Relaxed structures: GaAl5As6

One point defect at a time was put into GaAl5As6: Ga-on-Al antisite (site 2 of 5); Ga-on-As antisite (site 1 of 6); As vacancy (site 4 of 6). The perfect cell has 36 atoms. Its lattice was held, and the atoms relaxed.

A neutral Ga-on-Al antisite (site 2 of 5) in GaAl5As6 (Cm), 36-atom cell, relaxed in r2SCAN (VASP):
36
Lattice="-2.5972 0 9.2013 7.4437 -6.0086 -0.0054 7.4437 6.0086 -0.0054" pbc="T T T"
As 12.158 -2.004 0.122
As 4.714 0 0.128
As 12.158 2.004 0.122
As 8.714 -4.006 0.635
As 8.715 0 0.633
As 8.714 4.006 0.635
Al 8.512 -2.001 2.039
Al 1.069 0 2.044
Al 8.512 2.001 2.039
Al 5.066 -4.007 2.556
Al 5.064 0 2.556
Al 5.066 4.007 2.556
As 6.334 -2.002 3.189
As 13.777 0 3.184
As 6.334 2.002 3.189
As 10.327 -2.004 3.697
As 2.882 0 3.704
As 10.327 2.004 3.697
Al 2.686 -2.004 5.114
Ga 10.128 0 5.11
Al 2.686 2.004 5.114
Al 6.682 -2.004 5.618
Al -0.761 0 5.622
Al 6.682 2.004 5.618
As 7.949 -4.006 6.254
As 7.944 0 6.256
As 7.949 4.006 6.254
As 4.5 -2.002 6.767
As 11.945 0 6.763
As 4.5 2.002 6.767
Ga 4.299 -4.005 8.18
Ga 4.3 0 8.181
Ga 4.299 4.005 8.18
Al 0.852 -2.003 8.686
Al 8.299 0 8.681
Al 0.852 2.003 8.686

A neutral Ga-on-Al antisite (site 2 of 5) in GaAl5As6 (Cm), 36-atom cell, relaxed in PBE (GPAW):
36
Lattice="-2.6228 0 9.3049 7.5255 -6.0804 -0.0031 7.5255 6.0804 -0.0031" pbc="T T T"
As 12.282 -2.027 0.132
As 4.756 0 0.136
As 12.282 2.027 0.132
As 8.814 -4.054 0.652
As 8.813 0 0.652
As 8.814 4.054 0.652
Al 8.609 -2.026 2.066
Al 1.085 0 2.07
Al 8.609 2.026 2.066
Al 5.124 -4.053 2.587
Al 5.121 0 2.588
Al 5.124 4.053 2.587
As 6.405 -2.026 3.225
As 13.93 0 3.222
As 6.405 2.026 3.225
As 10.442 -2.036 3.738
As 2.914 0 3.748
As 10.442 2.036 3.738
Al 2.717 -2.026 5.17
Ga 10.239 0 5.17
Al 2.717 2.026 5.17
Al 6.759 -2.03 5.681
Al -0.76 0 5.682
Al 6.759 2.03 5.681
As 8.04 -4.053 6.328
As 8.023 0 6.335
As 8.04 4.053 6.328
As 4.552 -2.027 6.834
As 12.088 0 6.838
As 4.552 2.027 6.834
Ga 4.348 -4.053 8.274
Ga 4.349 0 8.274
Ga 4.348 4.053 8.274
Al 0.863 -2.027 8.786
Al 8.389 0 8.786
Al 0.863 2.027 8.786

A neutral As vacancy (site 4 of 6) in GaAl5As6 (Cm), 36-atom cell, relaxed in r2SCAN (VASP):
35
Lattice="-2.5972 0 9.2013 7.4437 -6.0086 -0.0054 7.4437 6.0086 -0.0054" pbc="T T T"
As 12.152 -1.99 0.123
As 4.695 0 0.146
As 12.152 1.99 0.123
As 8.623 -4.015 0.553
As 8.623 4.015 0.553
As 8.673 0 0.68
Al 1.071 0 1.973
Al 8.512 -2.019 2.053
Al 8.512 2.019 2.053
Al 5.041 -3.979 2.564
Al 5.064 0 2.566
Al 5.041 3.979 2.564
As 6.337 -2 3.204
As 13.751 0 3.152
As 6.337 2 3.204
As 2.851 0 3.677
As 10.34 -1.946 3.782
As 10.34 1.946 3.782
Al 2.72 -1.999 5.104
Al 2.72 1.999 5.104
Al -0.398 0 5.446
Al 10.289 0 5.404
Al 6.671 -1.972 5.628
Al 6.671 1.972 5.628
As 7.963 -3.964 6.291
As 7.984 0 6.315
As 7.963 3.964 6.291
As 4.495 -1.998 6.782
As 4.495 1.998 6.782
Ga 4.214 -4.227 7.918
Ga 4.214 4.227 7.918
Ga 4.28 0 8.212
Al 0.825 -2.009 8.744
Al 0.825 2.009 8.744
Al 8.242 0 8.754

A neutral As vacancy (site 4 of 6) in GaAl5As6 (Cm), 36-atom cell, relaxed in PBE (GPAW):
35
Lattice="-2.6228 0 9.3049 7.5255 -6.0804 -0.0031 7.5255 6.0804 -0.0031" pbc="T T T"
As 12.285 -2.01 0.128
As 12.285 2.01 0.128
As 4.74 0 0.155
As 8.722 -4.067 0.573
As 8.722 4.067 0.573
As 8.767 0 0.696
Al 1.096 0 2.008
Al 8.604 -2.047 2.074
Al 8.604 2.047 2.074
Al 5.098 -4.03 2.592
Al 5.119 0 2.6
Al 5.098 4.03 2.592
As 6.405 -2.026 3.239
As 13.906 0 3.19
As 6.405 2.026 3.239
As 2.886 0 3.737
As 10.451 -1.977 3.821
As 10.451 1.977 3.821
Al 2.757 -2.026 5.171
Al 2.757 2.026 5.171
Al 10.354 0 5.416
Al -0.371 0 5.5
Al 6.74 -2.001 5.688
Al 6.74 2.001 5.688
As 8.059 -4.005 6.372
As 8.056 0 6.395
As 8.059 4.005 6.372
As 4.55 -2.047 6.865
As 4.55 2.047 6.865
Ga 4.275 -4.334 8
Ga 4.275 4.334 8
Ga 4.329 0 8.297
Al 0.837 -2.035 8.854
Al 8.333 0 8.865
Al 0.837 2.035 8.854
